Relaxed structures: AlB7N8

In AlB7N8, every Al atom was replaced by Sc or In. Each began in the structure of AlB7N8, and the atoms and the lattice relaxed within its symmetry.

AlB7N8 (Amm2), unstable to distortion according to a learned potential, relaxed in PBE+D3(BJ) (VASP):
{"group": "Amm2", "cell": {"a": 2.565, "b": 13.206, "c": 9.044}, "sites": [["Al", "2b", 0.5, 0, 0.8653], ["B", "2a", 0, 0, 0.1374], ["B", "2a", 0, 0, 0.599], ["B", "2b", 0.5, 0, 0.3687], ["B", "4d", 0, 0.2491, 0.6309], ["B", "4e", 0.5, 0.2499, 0.8816], ["N", "2a", 0, 0, 0.4433], ["N", "2a", 0, 0, 0.9844], ["N", "2b", 0.5, 0, 0.2137], ["N", "2b", 0.5, 0, 0.6732], ["N", "4d", 0, 0.2482, 0.7976], ["N", "4e", 0.5, 0.2492, 0.5475]]}

ScB7N8 (Amm2), unstable to distortion according to a learned potential, relaxed in PBE+D3(BJ) (VASP):
{"group": "Amm2", "cell": {"a": 2.572, "b": 12.746, "c": 9.363}, "sites": [["B", "2a", 0, 0, 0.1436], ["B", "2a", 0, 0, 0.5818], ["B", "2b", 0.5, 0, 0.3634], ["B", "4d", 0, 0.2474, 0.6361], ["B", "4e", 0.5, 0.2485, 0.8884], ["N", "2a", 0, 0, 0.4317], ["N", "2a", 0, 0, 0.9967], ["N", "2b", 0.5, 0, 0.2148], ["N", "2b", 0.5, 0, 0.6486], ["N", "4d", 0, 0.2442, 0.8039], ["N", "4e", 0.5, 0.249, 0.5532], ["Sc", "2b", 0.5, 0, 0.8561]]}

InB7N8 (Amm2), unstable to distortion according to a learned potential, relaxed in PBE+D3(BJ) (VASP):
{"group": "Amm2", "cell": {"a": 2.591, "b": 13.26, "c": 9.354}, "sites": [["B", "2a", 0, 0, 0.153], ["B", "2a", 0, 0, 0.5888], ["B", "2b", 0.5, 0, 0.3714], ["B", "4d", 0, 0.2496, 0.6284], ["B", "4e", 0.5, 0.2494, 0.3797], ["In", "2b", 0.5, 0, 0.8599], ["N", "2a", 0, 0, 0.0089], ["N", "2a", 0, 0, 0.4404], ["N", "2b", 0.5, 0, 0.224], ["N", "2b", 0.5, 0, 0.6548], ["N", "4d", 0, 0.2486, 0.7958], ["N", "4e", 0.5, 0.2489, 0.5455]]}
